Relaxed structures: Mg3Sn5O8

In Mg3Sn5O8, a fraction x of the Mg atoms was replaced by Zn. Every composition used one cell of 16 atoms with 3 of these sites, and the atoms and the lattice relaxed.

Mg2ZnSn5O8 (Pmm2), relaxed in rVV10:
{"group": "Pmm2", "cell": {"a": 5.567, "b": 5.568, "c": 8.937}, "sites": [["Mg", "1a", 0, 0, 0.9292], ["Mg", "1b", 0, 0.5, 0.5783], ["O", "4i", 0.247, 0.2488, 0.5282], ["O", "4i", 0.2484, 0.2491, 0.9807], ["Sn", "1a", 0, 0, 0.4012], ["Sn", "1b", 0, 0.5, 0.109], ["Sn", "1c", 0.5, 0, 0.1085], ["Sn", "1d", 0.5, 0.5, 0.4029], ["Sn", "1d", 0.5, 0.5, 0.8571], ["Zn", "1c", 0.5, 0, 0.5781]]}

MgZn2Sn5O8 (Pmm2), relaxed in rVV10:
{"group": "Pmm2", "cell": {"a": 5.563, "b": 5.564, "c": 8.985}, "sites": [["Mg", "1c", 0.5, 0, 0.4209], ["O", "4i", 0.2494, 0.2475, 0.4723], ["O", "4i", 0.2503, 0.2496, 0.0184], ["Sn", "1a", 0, 0, 0.5976], ["Sn", "1b", 0, 0.5, 0.8907], ["Sn", "1c", 0.5, 0, 0.8902], ["Sn", "1d", 0.5, 0.5, 0.1454], ["Sn", "1d", 0.5, 0.5, 0.5971], ["Zn", "1a", 0, 0, 0.0737], ["Zn", "1b", 0, 0.5, 0.4216]]}

Zn3Sn5O8 (P4mm), relaxed in r2SCAN+rVV10:
{"group": "P4mm", "cell": {"a": 5.439, "c": 8.822}, "sites": [["O", "4d", 0.2479, 0.2479, 0.4783], ["O", "4d", 0.2513, 0.2513, 0.0145], ["Sn", "1a", 0, 0, 0.6035], ["Sn", "1b", 0.5, 0.5, 0.14], ["Sn", "1b", 0.5, 0.5, 0.6015], ["Sn", "2c", 0, 0.5, 0.8859], ["Zn", "1a", 0, 0, 0.0678], ["Zn", "2c", 0, 0.5, 0.4222]]}

Zn3Sn5O8 (P4mm), relaxed in rVV10:
{"group": "P4mm", "cell": {"a": 5.559, "c": 8.984}, "sites": [["O", "4d", 0.2483, 0.2483, 0.4718], ["O", "4d", 0.2499, 0.2499, 0.0197], ["Sn", "1a", 0, 0, 0.598], ["Sn", "1b", 0.5, 0.5, 0.1475], ["Sn", "1b", 0.5, 0.5, 0.5974], ["Sn", "2c", 0, 0.5, 0.8924], ["Zn", "1a", 0, 0, 0.0764], ["Zn", "2c", 0, 0.5, 0.4149]]}
